Relaxed structures: In4Al3P3As4

One point defect at a time was put into In4Al3P3As4: P vacancy (site 3 of 3); As-on-In antisite (site 2 of 4). The perfect cell has 42 atoms. Its lattice was held, and the atoms relaxed.

In4Al3P3As4 (P1), relaxed in r2SCAN:
42
Lattice="0.001 7.1438 0.0006 -6.1862 -3.5727 0.0006 -0.0039 -2.3792 23.63" pbc="T T T"
As -4.124 -0.001 0.148
As 0 0 0.147
As -2.061 3.572 0.148
In -4.124 0 2.774
In -0.001 0 2.773
In -2.062 3.572 2.774
P -4.125 -2.381 3.662
P -2.063 1.191 3.662
P 0 4.763 3.662
Al -4.125 -2.381 6.022
Al -2.063 1.191 6.022
Al 0 4.763 6.022
As -2.063 -1.19 6.783
As -4.125 2.381 6.784
As -0.001 2.382 6.783
In -2.064 -1.19 9.427
In -4.125 2.381 9.427
In -0.001 2.382 9.427
P -4.125 0 10.315
P -0.002 0.001 10.315
P -2.063 3.572 10.315
Al -4.126 0.001 12.674
Al -0.002 0.001 12.673
Al -2.063 3.573 12.674
P -4.126 -2.38 13.365
P -2.064 1.192 13.365
P -0.001 4.764 13.365
Al -4.126 -2.381 15.742
Al -2.064 1.191 15.742
Al -0.001 4.763 15.742
As -2.064 -1.19 16.511
As -4.126 2.382 16.511
As -0.002 2.382 16.511
In -2.065 -1.189 19.152
In -4.126 2.383 19.153
In -0.002 2.383 19.152
As -4.127 0.002 20.156
As -0.003 0.002 20.155
As -2.064 3.574 20.156
In -4.127 0.001 22.779
In -0.003 0.002 22.778
In -2.065 3.573 22.779

In4Al3P3As4 (P1), relaxed in PBEsol:
42
Lattice="0.0006 7.1269 0.0004 -6.1717 -3.564 0.0004 -0.0027 -2.3742 23.5202" pbc="T T T"
As -4.114 -0.001 0.148
As 0 0 0.148
As -2.057 3.563 0.148
In -4.115 0 2.765
In 0 0 2.764
In -2.057 3.563 2.765
P -4.115 -2.376 3.64
P -2.058 1.188 3.64
P 0 4.752 3.64
Al -4.115 -2.375 5.998
Al -2.058 1.188 5.998
Al 0 4.752 5.998
As -2.058 -1.187 6.754
As -4.115 2.376 6.754
As -0.001 2.376 6.754
In -2.058 -1.188 9.386
In -4.115 2.376 9.387
In -0.001 2.376 9.386
P -4.115 0 10.263
P -0.001 0 10.262
P -2.058 3.564 10.263
Al -4.116 0.001 12.618
Al -0.001 0.001 12.618
Al -2.058 3.564 12.618
P -4.116 -2.375 13.294
P -2.058 1.189 13.294
P -0.001 4.752 13.294
Al -4.116 -2.376 15.668
Al -2.058 1.188 15.668
Al -0.001 4.751 15.668
As -2.059 -1.188 16.433
As -4.116 2.375 16.433
As -0.001 2.376 16.433
In -2.059 -1.186 19.063
In -4.116 2.377 19.064
In -0.002 2.377 19.063
As -4.116 0.002 20.062
As -0.002 0.002 20.061
As -2.059 3.565 20.062
In -4.116 0.001 22.674
In -0.002 0.001 22.674
In -2.059 3.564 22.674

A neutral P vacancy (site 3 of 3) in In4Al3P3As4 (P1), 42-atom cell, relaxed in r2SCAN:
41
Lattice="0.001 7.1438 0.0006 -6.1862 -3.5727 0.0006 -0.0039 -2.3792 23.63" pbc="T T T"
As -4.139 -0.014 0.216
As -2.045 3.558 0.217
As 0 -0.022 0.318
In -4.418 0.037 2.866
In -1.767 3.61 2.867
In 0.001 6.806 3.01
P -4.066 -2.437 3.584
P -2.12 1.135 3.584
Al -4.111 -2.351 5.919
Al -2.077 1.221 5.919
Al -0.001 4.837 5.888
As -2.055 -1.159 6.711
As -4.134 2.413 6.712
As -0.001 2.442 6.655
In -0.001 2.417 9.337
In -2.048 -1.184 9.375
In -4.141 2.388 9.376
P -4.121 0.007 10.265
P -0.002 0.034 10.263
P -2.068 3.579 10.265
Al -4.126 0.009 12.643
Al -0.002 0.02 12.64
Al -2.063 3.581 12.642
P -4.126 -2.37 13.348
P -2.064 1.202 13.348
P -0.001 4.777 13.341
Al -4.128 -2.372 15.743
Al -2.062 1.2 15.743
Al -0.002 4.77 15.74
As -2.065 -1.183 16.52
As -4.125 2.388 16.521
As -0.002 2.39 16.533
In -2.068 -1.19 19.183
In -4.123 2.381 19.183
In -0.002 2.387 19.205
As -4.12 0.007 20.213
As -0.003 -0.011 20.195
As -2.07 3.579 20.213
In -0.003 -0.028 22.839
In -4.161 -0.005 22.865
In -2.03 3.567 22.865

A neutral P vacancy (site 3 of 3) in In4Al3P3As4 (P1), 42-atom cell, relaxed in PBEsol:
41
Lattice="0.0006 7.1269 0.0004 -6.1717 -3.564 0.0004 -0.0027 -2.3742 23.5202" pbc="T T T"
As -4.126 0.007 0.308
As 0 -0.013 0.308
As -2.044 3.57 0.309
In -4.413 0.169 2.998
In -1.758 3.733 3
In 0.001 6.786 3
P -4.113 -2.377 3.537
P -2.059 1.187 3.537
Al -0.001 4.751 5.746
Al -4.115 -2.376 5.877
Al -2.058 1.187 5.877
As -2.036 -1.201 6.634
As -4.138 2.362 6.634
As -0.001 2.401 6.635
In -2.037 -1.201 9.289
In -4.138 2.362 9.289
In -0.001 2.4 9.29
P -4.101 -0.009 10.191
P -0.001 0.015 10.191
P -2.073 3.555 10.191
Al -4.112 -0.001 12.563
Al -0.001 0.005 12.562
Al -2.062 3.563 12.563
P -4.117 -2.374 13.268
P -2.057 1.19 13.269
P -0.001 4.752 13.257
Al -0.001 4.75 15.65
Al -4.119 -2.373 15.657
Al -2.056 1.191 15.657
As -2.058 -1.187 16.439
As -4.117 2.376 16.44
As -0.001 2.378 16.457
In -2.058 -1.187 19.087
In -4.117 2.376 19.088
In -0.001 2.379 19.115
As -4.105 0.007 20.136
As -0.002 -0.008 20.134
As -2.07 3.571 20.136
In -6.173 -3.55 22.779
In -4.126 -0.004 22.781
In -2.048 3.559 22.78

A neutral As-on-In antisite (site 2 of 4) in In4Al3P3As4 (P1), 42-atom cell, relaxed in r2SCAN:
42
Lattice="0.001 7.1438 0.0006 -6.1862 -3.5727 0.0006 -0.0039 -2.3792 23.63" pbc="T T T"
As -6.185 -3.576 0.185
As -4.128 -0.004 0.184
As -2.062 3.571 0.186
In -4.124 0 2.81
In -0.002 0.001 2.81
In -2.062 3.57 2.812
P -4.126 -2.382 3.679
P -2.063 1.191 3.682
P 0 4.762 3.679
Al -4.127 -2.383 6.038
Al -6.185 1.189 6.038
Al -2.063 1.192 6.04
As -2.063 -1.192 6.775
As -4.125 2.381 6.787
As -0.001 2.381 6.786
In -2.063 -1.188 9.411
In -4.125 2.384 9.428
In -0.001 2.384 9.428
P -4.12 0 10.293
P -0.006 0.001 10.293
P -2.063 3.58 10.293
Al -4.117 -0.003 12.65
Al -0.009 -0.002 12.649
Al -2.063 3.583 12.65
P -4.142 -2.389 13.324
P -6.17 1.182 13.324
P -2.063 1.212 13.323
Al -4.106 -2.367 15.695
Al -2.063 1.173 15.694
Al -0.019 4.777 15.695
As -2.063 -1.186 16.376
As -6.187 -1.187 16.481
As -4.125 2.385 16.481
In -4.126 2.38 19.119
In -0.004 2.381 19.118
As -2.066 -1.194 19.211
As -4.075 -0.032 20.202
As -0.057 -0.032 20.2
As -2.065 3.631 20.206
In -4.125 -0.002 22.833
In -0.008 -0.002 22.831
In -2.066 3.574 22.835

A neutral As-on-In antisite (site 2 of 4) in In4Al3P3As4 (P1), 42-atom cell, relaxed in PBEsol:
42
Lattice="0.0006 7.1269 0.0004 -6.1717 -3.564 0.0004 -0.0027 -2.3742 23.5202" pbc="T T T"
As -6.166 -3.569 0.179
As -4.122 -0.006 0.179
As -2.057 3.566 0.181
In -4.114 0 2.797
In -0.002 0.001 2.797
In -2.057 3.562 2.799
P -4.116 -2.376 3.656
P -2.058 1.188 3.659
P 0 4.751 3.656
Al -4.117 -2.377 6.012
Al -6.17 1.186 6.012
Al -2.058 1.188 6.015
As -2.058 -1.19 6.746
As -4.115 2.375 6.758
As 0 2.375 6.758
In -2.058 -1.185 9.372
In -4.115 2.379 9.389
In -0.001 2.379 9.389
P -4.11 0.001 10.245
P -0.006 0.001 10.244
P -2.058 3.572 10.245
Al -4.107 -0.004 12.599
Al -0.009 -0.004 12.598
Al -2.058 3.575 12.598
P -4.13 -2.383 13.259
P -6.157 1.18 13.259
P -2.058 1.206 13.257
Al -4.1 -2.362 15.626
Al -2.058 1.175 15.624
Al -0.015 4.765 15.626
As -2.058 -1.181 16.329
As -6.172 -1.184 16.404
As -4.115 2.38 16.404
In -4.115 2.373 19.033
In -0.004 2.374 19.033
As -2.06 -1.193 19.1
As -4.064 -0.033 20.099
As -0.056 -0.033 20.097
As -2.059 3.621 20.105
In -4.11 -0.005 22.72
In -0.011 -0.005 22.718
In -2.06 3.569 22.725
